Tetragonal YScSb2O8 from first principles

YScSb2O8 was built from YScAs2O8 (I-4m2) by replacing As by Sb.

Method
Our DFT code relaxed the cell in HSE06, with our DFT code's soft PAW datasets, plane waves to 420 eV, Gaussian smearing of 0.02 eV. A copy was also relaxed with r2SCAN (our DFT code) and the machine-learned potential MACE-MPA-0.

Computing times, on virtual CPUs of a shared AMD EPYC server
Method | k-points | One run
HSE06 (our DFT code) | 6×6×6 | 70 s on 4 CPUs
r2SCAN (our DFT code) | 6×6×6 | 71 s on 1 CPU
mBJ (VASP) | 6×6×6 | not given
HISS (our DFT code) | 3×3×3 | 71 s on 1 CPU
HSE06+BSE (VASP) | 5×5×5 | not given
MACE-MPA-0 | n/a | under 1 s on 1 CPU
One run is the wall time to compute the 12-atom cell from scratch, at fixed geometry with those k-points, plus any analysis of its bands, orbitals and charges, which differs between methods. Semilocal runs correct the energies, forces and stresses of HISS (our DFT code) for a coarse k-mesh, and a single run's time leaves them out. The time of a method with +BSE in its name includes its semilocal bands and screening, but not the run whose gap it borrows.

Spin-orbit coupling is left out of the properties listed below, though the crystal holds Sb.

Structure
The crystal is tetragonal (I-4m2). Its primitive cell in extended XYZ format, in Å:
12
Lattice="-3.5226 3.5226 3.3324 3.5226 -3.5226 3.3324 3.5226 3.5226 -3.3324" pbc="T T T"
O 0 1.38 4.593
O 1.38 0 2.072
O 3.523 2.143 1.261
O 2.143 3.523 -1.261
O 0 2.211 0.353
O -1.312 3.523 2.979
O 0 4.835 0.353
O 1.312 3.523 2.979
Sc 3.523 0 1.666
Sb 0 0 3.332
Sb 0 3.523 1.666
Y 0 0 0

Stability
At 0 K, HSE06 finds no imaginary vibration at the zone centre.

Properties
Property | HSE06 | r2SCAN | MACE-MPA-0
Band gap (eV) | 4.26 | 3.00 | n/a
Formation energy (eV/atom) | −2.211 | −2.352 | −2.316
Volume per atom (Å³) | 13.78 | 13.82 | 14.27
Bulk modulus (GPa) | n/a | n/a | 128
Harmonic-mean electron mass (m_e) | n/a | 0.430 | n/a
Harmonic-mean hole mass (m_e) | n/a | 1.73 | n/a

In HSE06 the gap is indirect. HLE16 in the program VASP disagrees on the harmonic-mean electron mass, giving 0.622 m_e. mBJ in the program VASP disagrees on the harmonic-mean electron mass, giving 0.578 m_e. Excitons were added by the Bethe-Salpeter equation (HSE06+BSE, in VASP), on r2SCAN bands moved rigidly to the gap of HSE06. In tests, such excitons' binding energies lay 10 to 90% above those of published calculations. The ions are held still. In a polar crystal their screening weakens the real binding, at times severalfold if it is well under 1 eV. The equation's k-mesh and limited bands can put its refractive index 5% off, or 10% near the absorption edge. HSE06's gap is often 1 to 3 eV too narrow in a wide-gap crystal, and about 1 eV in a thin film, which puts the excitons too low by as much, and an index up to 15% too high. In HSE06+BSE, the lowest direct exciton's binding energy is 0.71 eV and the mean refractive index at 589 nm is 2.06. The binding energy counts from the smallest direct gap, and that exciton is dark or weak.